Relaxed structures: In2TeSe

In In2TeSe, a fraction x of the Se atoms was replaced by S. Every composition used one cell of 12 atoms with 3 of these sites, and the atoms and the lattice relaxed.

In2TeSe (P1), relaxed in r2SCAN+D3(BJ) (our DFT code):
12
Lattice="-4.2519 -5.0518 -0.0418 2.1241 -3.0543 -5.6141 6.3776 -1.9953 5.5749" pbc="T T T"
In 2.125 -3.648 -4.358
Te -0.001 -5.497 -3.874
Se 2.124 -7.794 -1.86
Se 2.124 -2.743 -1.819
In -0.001 -4.324 -1.26
In 4.25 -4.323 -1.259
In 0 -5.644 1.215
In 4.251 -5.644 1.216
Te 2.126 -7.493 1.7
Te 2.126 -2.442 1.741
Se 4.251 -4.739 3.755
In 2.125 -6.32 4.314

In2TeSe (P1), relaxed in vdW-DF3-opt2 (Quantum ESPRESSO):
12
Lattice="-4.2931 -4.9004 0.0048 2.1404 -2.9073 -5.6309 6.4391 -1.9872 5.6441" pbc="T T T"
In 2.142 -3.47 -4.347
Te -0.003 -5.342 -3.883
Se 2.139 -7.495 -1.77
Se 2.141 -2.597 -1.777
In -0.004 -4.203 -1.24
In 4.287 -4.201 -1.237
In 0 -5.461 1.291
In 4.291 -5.459 1.294
Te 2.145 -7.331 1.759
Te 2.147 -2.432 1.751
Se 4.29 -4.586 3.864
In 2.144 -6.192 4.402

In6Te3Se2S (P1), relaxed in rVV10 (our DFT code):
12
Lattice="-4.3358 -4.9814 -0.0086 2.1634 -2.972 -5.6857 6.5013 -2.0032 5.6816" pbc="T T T"
In 2.158 -3.534 -4.393
Te 0.01 -5.446 -3.9
S 2.163 -7.748 -1.853
Se 2.182 -2.617 -1.79
In 4.381 -4.242 -1.263
In -0.003 -4.247 -1.236
In -0.017 -5.547 1.316
In 4.35 -5.547 1.283
Te 2.17 -7.436 1.714
Te 2.149 -2.472 1.768
Se 4.313 -4.631 3.885
In 2.116 -6.272 4.394

In6Te3Se2S (P1), relaxed in vdW-DF3-opt2 (Quantum ESPRESSO):
12
Lattice="-4.2625 -4.9049 -0.0036 2.1274 -2.9214 -5.6064 6.3929 -1.9792 5.6078" pbc="T T T"
In 2.124 -3.47 -4.333
Te 0.01 -5.361 -3.843
S 2.127 -7.616 -1.818
Se 2.143 -2.585 -1.768
In -0.002 -4.189 -1.217
In 4.303 -4.18 -1.241
In -0.015 -5.456 1.302
In 4.279 -5.457 1.271
Te 2.134 -7.325 1.704
Te 2.115 -2.438 1.748
Se 4.244 -4.573 3.835
In 2.084 -6.182 4.345

In6Te3Se2S (P1), relaxed in HSE06+D3(BJ) (our DFT code) (doubtful: it relaxed to a cell whose proportions differ from the given one's by over 8%):
12
Lattice="-4.1911 -4.6855 0.0554 2.0957 -2.7275 -5.5103 6.2847 -1.9562 5.5639" pbc="T T T"
In 2.094 -3.237 -4.249
Te 0.013 -5.113 -3.761
S 2.093 -7.229 -1.692
Se 2.108 -2.418 -1.697
In 0.001 -4.018 -1.158
In 4.238 -3.998 -1.182
In 4.204 -5.203 1.314
In -0.016 -5.201 1.352
Te 2.078 -2.388 1.74
Te 2.099 -7.055 1.756
Se 4.177 -4.383 3.863
In 2.046 -5.971 4.367

In6Te3SeS2 (P1), relaxed in rVV10 (our DFT code):
12
Lattice="-4.3038 -4.9883 -0.0203 2.1485 -2.9906 -5.659 6.4526 -1.992 5.6412" pbc="T T T"
In 2.162 -3.544 -4.38
Te 0.014 -5.451 -3.921
S 2.167 -7.743 -1.856
Se 2.148 -2.613 -1.785
In -0.052 -4.248 -1.261
In 4.35 -4.225 -1.241
In -0.023 -5.54 1.293
In 4.304 -5.541 1.291
Te 2.138 -7.445 1.695
Te 2.144 -2.477 1.785
S 4.281 -4.756 3.8
In 2.15 -6.242 4.349

In6Te3SeS2 (P1), relaxed in HSE06+D3(BJ) (our DFT code):
12
Lattice="-4.1616 -4.7005 0.0433 2.0814 -2.7508 -5.4856 6.24 -1.9479 5.5261" pbc="T T T"
In 2.095 -3.257 -4.239
Te 0.017 -5.127 -3.773
S 2.094 -7.243 -1.697
Se 2.082 -2.424 -1.693
In -0.049 -4.014 -1.179
In 4.21 -3.999 -1.164
In -0.017 -5.204 1.326
In 4.16 -5.21 1.324
Te 2.068 -7.08 1.74
Te 2.075 -2.395 1.749
S 4.145 -4.496 3.784
In 2.079 -5.946 4.324

In2TeS (P1), relaxed in r2SCAN+D3(BJ) (our DFT code):
12
Lattice="-4.1667 -5.0529 -0.0664 2.0826 -3.0849 -5.5394 6.2501 -1.9674 5.4743" pbc="T T T"
In 2.083 -3.64 -4.282
Te 0 -5.523 -3.832
S 2.082 -7.89 -1.902
S 2.083 -2.838 -1.836
In -0.001 -4.274 -1.26
In 4.166 -4.274 -1.26
In 0 -5.608 1.192
In 4.167 -5.608 1.192
Te 2.083 -7.491 1.642
Te 2.084 -2.438 1.708
S 4.166 -4.805 3.637
In 2.083 -6.242 4.214

In2TeS (P1), relaxed in rVV10 (our DFT code):
12
Lattice="-4.2712 -4.9882 -0.0308 2.1335 -3.004 -5.6326 6.4056 -1.9813 5.6039" pbc="T T T"
In 2.133 -3.546 -4.332
Te -0.002 -5.468 -3.898
S 2.133 -7.732 -1.859
S 2.134 -2.744 -1.829
In -0.001 -4.225 -1.266
In 4.269 -4.224 -1.265
In -0.001 -5.529 1.27
In 4.269 -5.528 1.271
Te 2.134 -7.45 1.705
Te 2.135 -2.463 1.735
S 4.27 -4.727 3.774
In 2.135 -6.207 4.337

In2TeS (P1), relaxed in HSE06+D3(BJ) (our DFT code):
12
Lattice="-4.1323 -4.7128 0.0304 2.0663 -2.773 -5.4611 6.1968 -1.9386 5.4899" pbc="T T T"
In 2.066 -3.271 -4.191
Te 0 -5.159 -3.752
S 2.065 -7.258 -1.704
S 2.066 -2.545 -1.734
In 0 -3.996 -1.185
In 4.132 -3.995 -1.186
In -0.001 -5.21 1.3
In 4.131 -5.21 1.299
Te 2.065 -7.098 1.739
Te 2.065 -2.386 1.709
S 4.131 -4.484 3.756
In 2.065 -5.935 4.305
